Relaxed structures: YCo4Ga

A uniaxial stress strained YCo4Ga along [001]. Positive strain is tensile. The atoms and the rest of the lattice relaxed, so that the only stress is the imposed one.

YCo4Ga (F-43m), spin-polarized, relaxed in rMS-RPBEl (VASP):
{"group": "F-43m", "cell": {"a": 6.904}, "sites": [["Co", "16e", 0.1259, 0.1259, 0.6259], ["Ga", "4c", 0.25, 0.25, 0.25], ["Y", "4a", 0, 0, 0]]}

YCo4Ga (F-43m), -1% uniaxial strain along [001], spin-polarized, relaxed in r2SCAN (our DFT code):
{"group": "I-4m2", "cell": {"a": 4.948, "c": 6.883}, "sites": [["Co", "8i", 0, 0.2504, 0.3752], ["Ga", "2d", 0, 0.5, 0.75], ["Y", "2a", 0, 0, 0]]}

YCo4Ga (F-43m), -1% uniaxial strain along [001], spin-polarized, relaxed in PBEsol (our DFT code):
{"group": "I-4m2", "cell": {"a": 4.841, "c": 6.747}, "sites": [["Co", "8i", 0, 0.2487, 0.3772], ["Ga", "2d", 0, 0.5, 0.75], ["Y", "2a", 0, 0, 0]]}

YCo4Ga (F-43m), -1% uniaxial strain along [001], spin-polarized, relaxed in rMS-RPBEl (VASP):
{"group": "I-4m2", "cell": {"a": 4.908, "c": 6.836}, "sites": [["Co", "8i", 0, 0.2525, 0.3748], ["Ga", "2d", 0, 0.5, 0.75], ["Y", "2a", 0, 0, 0]]}

YCo4Ga (F-43m), -1% uniaxial strain along [001], spin-polarized, relaxed in HSE06 (our DFT code):
{"group": "I-4m2", "cell": {"a": 5.064, "c": 7.06}, "sites": [["Co", "8i", 0, 0.2585, 0.3717], ["Ga", "2d", 0, 0.5, 0.75], ["Y", "2a", 0, 0, 0]]}

YCo4Ga (F-43m), -2% uniaxial strain along [001], spin-polarized, relaxed in r2SCAN (our DFT code):
{"group": "I-4m2", "cell": {"a": 4.973, "c": 6.813}, "sites": [["Co", "8i", 0, 0.2511, 0.3758], ["Ga", "2d", 0, 0.5, 0.75], ["Y", "2a", 0, 0, 0]]}

YCo4Ga (F-43m), -2% uniaxial strain along [001], spin-polarized, relaxed in PBEsol (our DFT code):
{"group": "I-4m2", "cell": {"a": 4.863, "c": 6.679}, "sites": [["Co", "8i", 0, 0.2497, 0.3782], ["Ga", "2d", 0, 0.5, 0.75], ["Y", "2a", 0, 0, 0]]}

YCo4Ga (F-43m), -2% uniaxial strain along [001], spin-polarized, relaxed in rMS-RPBEl (VASP):
{"group": "I-4m2", "cell": {"a": 4.935, "c": 6.767}, "sites": [["Co", "8i", 0, 0.253, 0.3756], ["Ga", "2d", 0, 0.5, 0.75], ["Y", "2a", 0, 0, 0]]}

YCo4Ga (F-43m), -2% uniaxial strain along [001], spin-polarized, relaxed in HSE06 (our DFT code):
{"group": "I-4m2", "cell": {"a": 5.085, "c": 6.989}, "sites": [["Co", "8i", 0, 0.2591, 0.3725], ["Ga", "2d", 0, 0.5, 0.75], ["Y", "2a", 0, 0, 0]]}

YCo4Ga (F-43m), -3% uniaxial strain along [001], spin-polarized, relaxed in r2SCAN (our DFT code):
{"group": "I-4m2", "cell": {"a": 4.996, "c": 6.744}, "sites": [["Co", "8i", 0, 0.2519, 0.3767], ["Ga", "2d", 0, 0.5, 0.75], ["Y", "2a", 0, 0, 0]]}

YCo4Ga (F-43m), -3% uniaxial strain along [001], spin-polarized, relaxed in PBEsol (our DFT code):
{"group": "I-4m2", "cell": {"a": 4.886, "c": 6.611}, "sites": [["Co", "8i", 0, 0.2508, 0.6207], ["Ga", "2c", 0, 0.5, 0.25], ["Y", "2a", 0, 0, 0]]}

YCo4Ga (F-43m), -3% uniaxial strain along [001], spin-polarized, relaxed in rMS-RPBEl (VASP):
{"group": "I-4m2", "cell": {"a": 4.974, "c": 6.698}, "sites": [["Co", "8i", 0, 0.2535, 0.3768], ["Ga", "2d", 0, 0.5, 0.75], ["Y", "2a", 0, 0, 0]]}

YCo4Ga (F-43m), -3% uniaxial strain along [001], spin-polarized, relaxed in HSE06 (our DFT code):
{"group": "I-4m2", "cell": {"a": 5.103, "c": 6.917}, "sites": [["Co", "8i", 0, 0.2595, 0.3731], ["Ga", "2d", 0, 0.5, 0.75], ["Y", "2a", 0, 0, 0]]}

YCo4Ga (F-43m), -3% uniaxial strain along [001], other dimensions held, spin-polarized, relaxed in r2SCAN (our DFT code):
{"group": "I-4m2", "cell": {"a": 4.916, "c": 6.744}, "sites": [["Co", "8i", 0, 0.2508, 0.624], ["Ga", "2c", 0, 0.5, 0.25], ["Y", "2a", 0, 0, 0]]}

YCo4Ga (F-43m), -3% uniaxial strain along [001], other dimensions held, spin-polarized, relaxed in PBEsol (our DFT code):
{"group": "I-4m2", "cell": {"a": 4.819, "c": 6.611}, "sites": [["Co", "8i", 0, 0.2497, 0.6218], ["Ga", "2c", 0, 0.5, 0.25], ["Y", "2a", 0, 0, 0]]}

YCo4Ga (F-43m), -3% uniaxial strain along [001], other dimensions held, spin-polarized, relaxed in rMS-RPBEl (VASP):
{"group": "I-4m2", "cell": {"a": 4.883, "c": 6.698}, "sites": [["Co", "8i", 0, 0.2526, 0.3757], ["Ga", "2d", 0, 0.5, 0.75], ["Y", "2a", 0, 0, 0]]}

YCo4Ga (F-43m), -3% uniaxial strain along [001], other dimensions held, spin-polarized, relaxed in HSE06 (our DFT code):
{"group": "I-4m2", "cell": {"a": 5.043, "c": 6.917}, "sites": [["Co", "8i", 0, 0.2582, 0.3728], ["Ga", "2d", 0, 0.5, 0.75], ["Y", "2a", 0, 0, 0]]}
